Crystal record: La2NiHgO6 (R-3)

This crystal was built from La2NiZnO6 (R-3) by replacing Zn by Hg.

The geometry is from r2SCAN (VASP, 520 eV cutoff) under symmetry constraints. Single-point runs followed with the hybrid HSE06 (VASP). Values from PBEsol (VASP) follow a separate relaxation.

Computing times, on virtual CPUs of a shared Intel Xeon server
Method | k-points | One run
r2SCAN (VASP) | 6×6×6 | 2.4 min on 8 CPUs
PBEsol (VASP) | 6×6×6 | 4.1 min on 1 CPU
rSCAN (VASP) | 6×6×6 | 10 min on 2 CPUs
HSE06 (VASP) | 3×3×3 | 17 min on 2 CPUs
One run is the wall time to compute the 10-atom cell from scratch, at fixed geometry with those k-points, plus any analysis of its bands, orbitals and charges, which differs between methods.

The properties listed below are for a state with no moment on Ni. Spin-orbit coupling is left out of the properties listed below, though the crystal holds Hg.

Band gap (eV): r2SCAN gives 1.10, HSE06 gives 1.75, PBEsol gives 0.97
Formation energy (eV/atom): r2SCAN gives −2.233, PBEsol gives −2.064
Volume per atom (Å³): r2SCAN gives 13.08, PBEsol gives 12.87
Harmonic-mean electron mass (m_e): r2SCAN gives 2.043, PBEsol gives 2.286
Harmonic-mean hole mass (m_e): r2SCAN gives 1.08

In r2SCAN the gap is indirect; the valence edge is mainly O p and Hg d; the conduction edge is mainly Ni d and O p. r2SCAN in the program GPAW has no result, as it didn't converge within the allowed steps. PBEsol in the program GPAW has no result, as it didn't converge within the allowed steps.

At 0 K, the machine-learned potential CHGNet 0.3.0 finds it unstable against strain.

The crystal is trigonal (R-3). Its primitive cell in fractional coordinates:
a, b, c = 5.554, 5.554, 5.554 Å; α, β, γ = 63.62°, 63.62°, 63.62°
O 0.797 0.3195 0.1298
O 0.1298 0.797 0.3195
O 0.3195 0.1298 0.797
O 0.203 0.6805 0.8702
O 0.6805 0.8702 0.203
O 0.8702 0.203 0.6805
Ni 0 0 0
Hg 0.5 0.5 0.5
La 0.7593 0.7593 0.7593
La 0.2407 0.2407 0.2407